Relaxed structures: La2Pt4AuSn3

One point defect at a time was put into La2Pt4AuSn3: Pt vacancy (site 1 of 3); Pt vacancy (site 3 of 3); H interstitial. The perfect cell has 30 atoms. Its lattice was held, and the atoms relaxed.

A neutral Pt vacancy (site 1 of 3) in La2Pt4AuSn3 (P-4m2), 30-atom cell, relaxed in PBEsol:
{"group": "C222", "cell": {"a": 5.994, "b": 17.983, "c": 12.013}, "sites": [["Au", "2c", 0, 0.5, 0.5], ["Au", "4h", 0, 0.1645, 0.5], ["La", "4k", 0.25, 0.25, 0.257], ["La", "8l", 0.2306, 0.4166, 0.7366], ["Pt", "2b", 0, 0.5, 0], ["Pt", "4g", 0, 0.1732, 0], ["Pt", "4g", 0, 0.3401, 0], ["Pt", "4k", 0.25, 0.25, 0.6512], ["Pt", "8l", 0.2466, 0.0844, 0.3392], ["Sn", "2d", 0, 0, 0.5], ["Sn", "4h", 0, 0.335, 0.5], ["Sn", "4k", 0.25, 0.25, 0.8685], ["Sn", "8l", 0.2073, 0.0727, 0.1171]]}

A neutral Pt vacancy (site 3 of 3) in La2Pt4AuSn3 (P-4m2), 30-atom cell, relaxed in PBEsol:
29
Lattice="4.2386 -4.2386 0 8.4773 4.2386 0 0 0 12.0131" pbc="T T T"
Sn 2.117 0.006 1.557
Sn 6.36 -0.006 1.557
Sn 10.597 0 1.569
La 4.226 -2.117 3.219
La 4.251 2.117 3.219
La 8.477 2.119 3.184
Pt 2.141 -0.005 4.172
Pt 6.336 0.005 4.172
Pt 10.597 0 4.203
Au 6.358 -2.119 6.02
Sn 4.239 0 6.044
Sn 8.486 0.07 6.034
Sn 8.469 4.169 6.034
Au 6.527 2.095 6.131
Au 10.428 2.143 6.131
Pt 4.2 -2.194 7.82
Pt 8.516 -2.045 7.82
La 2.171 0.038 8.825
La 6.306 -0.038 8.825
La 10.597 0 8.822
Sn 8.477 2.119 10.255
Sn 4.213 -2.144 10.437
Sn 8.503 -2.094 10.437
Pt 6.358 -2.119 11.985
Pt 4.239 0 11.988
Pt 8.485 0.054 11.978
Pt 6.411 2.121 11.985
Pt 10.543 2.117 11.985
Pt 8.47 4.185 11.978

A neutral H interstitial in La2Pt4AuSn3 (P-4m2), 30-atom cell, relaxed in PBEsol:
31
Lattice="4.2386 -4.2386 0 8.4773 4.2386 0 0 0 12.0131" pbc="T T T"
Pt 4.191 -4.18 0.074
Pt 4.235 0.005 0.074
Pt 6.332 2.151 0.131
Sn 6.416 -0.057 1.557
Sn 2.094 0.032 1.602
Sn 10.488 0.121 1.557
La 4.213 -2.087 3.184
La 4.282 2.091 3.157
La 8.383 2.211 3.157
Pt 6.371 -0.118 4.148
Pt 10.533 0.182 4.148
Pt 2.094 0.032 4.2
Au 6.332 2.151 5.715
Sn 4.176 -4.151 6.002
Sn 4.25 -0.024 6.002
Sn 8.452 0.032 6.002
Au 6.436 -2.125 6.119
Au 10.468 2.189 6.119
Pt 4.446 2.114 7.822
Pt 8.219 2.189 7.822
Pt 4.213 -2.087 7.865
H 6.332 2.151 7.945
La 2.094 0.032 8.814
La 6.406 -0.139 8.908
La 10.497 0.203 8.908
Sn 4.319 2.056 10.431
Sn 8.345 2.246 10.431
Sn 4.213 -2.087 10.468
Pt 6.384 -2.136 11.941
Pt 2.042 -2.039 11.941
Pt 8.452 0.032 11.867
